Relaxed structures: Y2Cu2Ga

In Y2Cu2Ga, every Ga atom was replaced by Al or Ge. Each began in the structure of Y2Cu2Ga, and the atoms and the lattice relaxed within its symmetry.

Y2Cu2Ga (Cmmm), relaxed in r2SCAN (VASP):
{"group": "Cmmm", "cell": {"a": 4.122, "b": 13.498, "c": 3.571}, "sites": [["Cu", "4j", 0, 0.3014, 0.5], ["Ga", "2c", 0, 0.5, 0.5], ["Y", "4i", 0, 0.1252, 0]]}

Y2Cu2Ga (Cmmm), relaxed in PBEsol (GPAW):
{"group": "Cmmm", "cell": {"a": 4.09, "b": 13.389, "c": 3.529}, "sites": [["Cu", "4j", 0, 0.3022, 0.5], ["Ga", "2c", 0, 0.5, 0.5], ["Y", "4i", 0, 0.1256, 0]]}

Y2Cu2Ga (Cmmm), relaxed in BEEF-vdW (VASP):
{"group": "Cmmm", "cell": {"a": 4.16, "b": 13.718, "c": 3.575}, "sites": [["Cu", "4j", 0, 0.3016, 0.5], ["Ga", "2c", 0, 0.5, 0.5], ["Y", "4i", 0, 0.124, 0]]}

Y2Cu2Al (Cmmm), unstable to distortion according to a learned potential, relaxed in PBEsol (GPAW):
{"group": "Cmmm", "cell": {"a": 4.108, "b": 13.48, "c": 3.552}, "sites": [["Al", "2c", 0, 0.5, 0.5], ["Cu", "4j", 0, 0.3033, 0.5], ["Y", "4i", 0, 0.1279, 0]]}

Y2Cu2Al (Cmmm), unstable to distortion according to a learned potential, relaxed in BEEF-vdW (VASP):
{"group": "Cmmm", "cell": {"a": 4.167, "b": 13.765, "c": 3.588}, "sites": [["Al", "2c", 0, 0.5, 0.5], ["Cu", "4j", 0, 0.3033, 0.5], ["Y", "4i", 0, 0.1252, 0]]}

Y2Cu2Ge (Cmmm), relaxed in PBEsol (GPAW):
{"group": "Cmmm", "cell": {"a": 4.124, "b": 13.154, "c": 3.508}, "sites": [["Cu", "4j", 0, 0.3014, 0.5], ["Ge", "2c", 0, 0.5, 0.5], ["Y", "4i", 0, 0.1239, 0]]}

Y2Cu2Ge (Cmmm), relaxed in BEEF-vdW (VASP):
{"group": "Cmmm", "cell": {"a": 4.183, "b": 13.528, "c": 3.55}, "sites": [["Cu", "4j", 0, 0.3005, 0.5], ["Ge", "2c", 0, 0.5, 0.5], ["Y", "4i", 0, 0.1224, 0]]}
